Relaxed structures: BaCaSb

In BaCaSb, every Sb atom was replaced by P or Bi. Each began in the structure of BaCaSb, and the atoms and the lattice relaxed within its symmetry.

BaCaSb (P4/nmm), relaxed in PBEsol (VASP):
{"group": "P4/nmm", "origin": 2, "cell": {"a": 4.926, "c": 8.822}, "sites": [["Ba", "2c", 0.25, 0.25, 0.6373], ["Ca", "2a", 0.25, 0.75, 0], ["Sb", "2c", 0.25, 0.25, 0.2327]]}

BaCaSb (P4/nmm), relaxed in PBEsol+D3(BJ) (our DFT code):
{"group": "P4/nmm", "origin": 2, "cell": {"a": 4.814, "c": 8.701}, "sites": [["Ba", "2c", 0.25, 0.25, 0.6344], ["Ca", "2a", 0.25, 0.75, 0], ["Sb", "2c", 0.25, 0.25, 0.2341]]}

BaCaSb (P4/nmm), relaxed in mBEEF (VASP):
{"group": "P4/nmm", "origin": 2, "cell": {"a": 5.001, "c": 9.106}, "sites": [["Ba", "2c", 0.25, 0.25, 0.6429], ["Ca", "2a", 0.25, 0.75, 0], ["Sb", "2c", 0.25, 0.25, 0.2383]]}

BaCaSb (P4/nmm), relaxed in HSE06 (our DFT code):
{"group": "P4/nmm", "origin": 2, "cell": {"a": 4.987, "c": 9.011}, "sites": [["Ba", "2c", 0.25, 0.25, 0.6362], ["Ca", "2a", 0.25, 0.75, 0], ["Sb", "2c", 0.25, 0.25, 0.2317]]}

BaCaP (P4/nmm), relaxed in PBEsol+D3(BJ) (our DFT code):
{"group": "P4/nmm", "origin": 2, "cell": {"a": 4.512, "c": 7.987}, "sites": [["Ba", "2c", 0.25, 0.25, 0.6207], ["Ca", "2a", 0.25, 0.75, 0], ["P", "2c", 0.25, 0.25, 0.2228]]}

BaCaP (P4/nmm), relaxed in r2SCAN (our DFT code):
{"group": "P4/nmm", "origin": 2, "cell": {"a": 4.727, "c": 8.113}, "sites": [["Ba", "2c", 0.25, 0.25, 0.6195], ["Ca", "2a", 0.25, 0.75, 0], ["P", "2c", 0.25, 0.25, 0.2128]]}

BaCaP (P4/nmm), relaxed in mBEEF (VASP):
{"group": "P4/nmm", "origin": 2, "cell": {"a": 4.768, "c": 8.141}, "sites": [["Ba", "2c", 0.25, 0.25, 0.6169], ["Ca", "2a", 0.25, 0.75, 0], ["P", "2c", 0.25, 0.25, 0.214]]}

BaCaP (P4/nmm), relaxed in HSE06 (our DFT code):
{"group": "P4/nmm", "origin": 2, "cell": {"a": 4.758, "c": 8.021}, "sites": [["Ba", "2c", 0.25, 0.25, 0.6194], ["Ca", "2a", 0.25, 0.75, 0], ["P", "2c", 0.25, 0.25, 0.212]]}

BaCaBi (P4/nmm), relaxed in PBEsol+D3(BJ) (our DFT code):
{"group": "P4/nmm", "origin": 2, "cell": {"a": 4.89, "c": 8.865}, "sites": [["Ba", "2c", 0.25, 0.25, 0.6367], ["Bi", "2c", 0.25, 0.25, 0.2375], ["Ca", "2a", 0.25, 0.75, 0]]}

BaCaBi (P4/nmm), relaxed in mBEEF (VASP):
{"group": "P4/nmm", "origin": 2, "cell": {"a": 5.087, "c": 9.317}, "sites": [["Ba", "2c", 0.25, 0.25, 0.6476], ["Bi", "2c", 0.25, 0.25, 0.2432], ["Ca", "2a", 0.25, 0.75, 0]]}

BaCaBi (P4/nmm), relaxed in HSE06 (our DFT code):
{"group": "P4/nmm", "origin": 2, "cell": {"a": 5.067, "c": 9.284}, "sites": [["Ba", "2c", 0.25, 0.25, 0.6446], ["Bi", "2c", 0.25, 0.25, 0.2375], ["Ca", "2a", 0.25, 0.75, 0]]}

BaCaBi (P4/nmm), held on the lattice of BaCaSb, relaxed in PBEsol (VASP):
{"group": "P4/nmm", "origin": 2, "cell": {"a": 4.926, "c": 8.822}, "sites": [["Ba", "2c", 0.25, 0.25, 0.6382], ["Bi", "2c", 0.25, 0.25, 0.2378], ["Ca", "2a", 0.25, 0.75, 0]]}

BaCaBi (P4/nmm), held on the lattice of BaCaSb, relaxed in PBEsol+D3(BJ) (our DFT code):
{"group": "P4/nmm", "origin": 2, "cell": {"a": 4.814, "c": 8.701}, "sites": [["Ba", "2c", 0.25, 0.25, 0.6346], ["Bi", "2c", 0.25, 0.25, 0.2383], ["Ca", "2a", 0.25, 0.75, 0]]}

BaCaBi (P4/nmm), held on the lattice of BaCaSb, relaxed in r2SCAN (our DFT code):
{"group": "P4/nmm", "origin": 2, "cell": {"a": 4.992, "c": 8.974}, "sites": [["Ba", "2c", 0.25, 0.25, 0.6388], ["Bi", "2c", 0.25, 0.25, 0.2371], ["Ca", "2a", 0.25, 0.75, 0]]}

BaCaBi (P4/nmm), held on the lattice of BaCaSb, relaxed in mBEEF (VASP):
{"group": "P4/nmm", "origin": 2, "cell": {"a": 5.001, "c": 9.106}, "sites": [["Ba", "2c", 0.25, 0.25, 0.6431], ["Bi", "2c", 0.25, 0.25, 0.2437], ["Ca", "2a", 0.25, 0.75, 0]]}

BaCaBi (P4/nmm), held on the lattice of BaCaSb, relaxed in HSE06 (our DFT code):
{"group": "P4/nmm", "origin": 2, "cell": {"a": 4.989, "c": 9.005}, "sites": [["Ba", "2c", 0.25, 0.25, 0.638], ["Bi", "2c", 0.25, 0.25, 0.2377], ["Ca", "2a", 0.25, 0.75, 0]]}
